Relaxed structures: NaZnSb

Films of NaZnSb with (100) faces were cut to different thicknesses. Each has the bulk's composition, and bare surfaces. The in-plane lattice was held at the bulk's, and all atoms relaxed.

NaZnSb (P4/nmm), relaxed in PBEsol (Quantum ESPRESSO):
{"group": "P4/nmm", "origin": 2, "cell": {"a": 4.385, "c": 7.374}, "sites": [["Na", "2c", 0.25, 0.25, 0.3429], ["Sb", "2c", 0.25, 0.25, 0.7765], ["Zn", "2a", 0.25, 0.75, 0]]}

NaZnSb (P4/nmm), relaxed in LDA (SIESTA):
{"group": "P4/nmm", "origin": 2, "cell": {"a": 4.321, "c": 7.212}, "sites": [["Na", "2c", 0.25, 0.25, 0.3357], ["Sb", "2c", 0.25, 0.25, 0.7692], ["Zn", "2a", 0.25, 0.75, 0]]}

The (100) surface of NaZnSb (P4/nmm), 4.4 Å film, relaxed in r2SCAN (VASP):
6
Lattice="4.4214 0 0 0 7.4189 0 0 0 15.1996" pbc="T T F"
Sb 2.211 1.663 6.455
Na 2.211 4.767 6.533
Zn 0 0.273 6.827
Zn 2.211 7.146 8.372
Na 0 2.652 8.666
Sb 0 5.756 8.745

The (100) surface of NaZnSb (P4/nmm), 4.4 Å film, relaxed in PBEsol (Quantum ESPRESSO):
6
Lattice="4.3816 0 0 0 7.3808 0 0 0 15.1996" pbc="T T F"
Sb 2.191 1.647 6.428
Na 2.191 4.745 6.541
Zn 0 0.253 6.829
Zn 2.191 7.128 8.37
Na 0 2.635 8.658
Sb 0 5.734 8.771

The (100) surface of NaZnSb (P4/nmm), 4.4 Å film, relaxed in LDA (SIESTA):
6
Lattice="4.32 0 0 0 7.2141 0 0 0 15.1996" pbc="T T F"
Sb 2.16 1.625 6.367
Na 2.16 4.695 6.594
Zn 0 0.197 6.843
Zn 2.16 7.017 8.356
Na 0 2.519 8.605
Sb 0 5.589 8.832

The (100) surface of NaZnSb (P4/nmm), 6.6 Å film, relaxed in r2SCAN (VASP):
9
Lattice="4.4214 0 0 0 7.4189 0 0 0 17.3992" pbc="T T F"
Sb 2.211 1.463 6.246
Na 2.211 4.806 6.566
Zn 0 0.216 6.782
Zn 2.211 0.153 8.7
Na 0 2.569 8.7
Sb 0 5.675 8.7
Zn 0 0.216 10.617
Na 2.211 4.806 10.834
Sb 2.211 1.463 11.153

The (100) surface of NaZnSb (P4/nmm), 6.6 Å film, relaxed in LDA (SIESTA):
9
Lattice="4.32 0 0 0 7.2141 0 0 0 17.3992" pbc="T T F"
Sb 2.16 1.439 6.254
Na 2.16 4.765 6.558
Zn 0 0.167 6.876
Zn 2.16 0.149 8.7
Na 0 2.456 8.7
Sb 0 5.429 8.7
Zn 0 0.167 10.523
Na 2.16 4.765 10.842
Sb 2.16 1.439 11.145

The (100) surface of NaZnSb (P4/nmm), 8.8 Å film, relaxed in r2SCAN (VASP):
12
Lattice="4.4214 0 0 0 7.4189 0 0 0 19.5988" pbc="T T F"
Sb 2.211 1.607 6.388
Na 2.211 4.858 6.516
Zn 0 0.279 6.745
Sb 0 5.753 8.627
Zn 2.211 0.055 8.672
Na 0 2.585 8.755
Na 2.211 4.834 10.844
Zn 0 7.364 10.927
Sb 2.211 1.666 10.972
Zn 2.211 7.14 12.854
Na 0 2.561 13.083
Sb 0 5.812 13.211

The (100) surface of NaZnSb (P4/nmm), 8.8 Å film, relaxed in LDA (SIESTA):
12
Lattice="4.32 0 0 0 7.2141 0 0 0 19.5988" pbc="T T F"
Sb 2.16 1.564 6.411
Na 2.16 4.797 6.57
Zn 0 0.204 6.852
Zn 2.16 0.04 8.707
Na 0 2.457 8.735
Sb 0 5.511 8.697
Sb 2.16 1.703 10.902
Na 2.16 4.757 10.864
Zn 0 7.174 10.892
Zn 2.16 7.01 12.746
Na 0 2.417 13.029
Sb 0 5.65 13.188

The (100) surface of NaZnSb (P4/nmm), 11.0 Å film, relaxed in r2SCAN (VASP):
15
Lattice="4.4214 0 0 0 7.4189 0 0 0 21.7984" pbc="T T F"
Sb 2.211 1.519 6.288
Na 2.211 4.801 6.54
Zn 0 0.228 6.757
Zn 2.211 0.047 8.634
Na 0 2.559 8.694
Sb 0 5.711 8.671
Sb 2.211 1.605 10.899
Na 2.211 4.873 10.899
Zn 0 7.413 10.899
Na 0 2.559 13.104
Sb 0 5.711 13.128
Zn 2.211 0.047 13.165
Zn 0 0.228 15.042
Na 2.211 4.801 15.259
Sb 2.211 1.519 15.51

The (100) surface of NaZnSb (P4/nmm), 11.0 Å film, relaxed in LDA (SIESTA):
15
Lattice="4.32 0 0 0 7.2141 0 0 0 21.7984" pbc="T T F"
Sb 2.16 1.487 6.34
Na 2.16 4.767 6.599
Zn 0 0.166 6.891
Zn 2.16 0.047 8.697
Na 0 2.438 8.713
Sb 0 5.485 8.756
Zn 0 0.012 10.899
Sb 2.16 1.629 10.899
Na 2.16 4.786 10.899
Sb 0 5.485 13.043
Zn 2.16 0.047 13.102
Na 0 2.438 13.086
Zn 0 0.166 14.907
Na 2.16 4.767 15.2
Sb 2.16 1.487 15.459
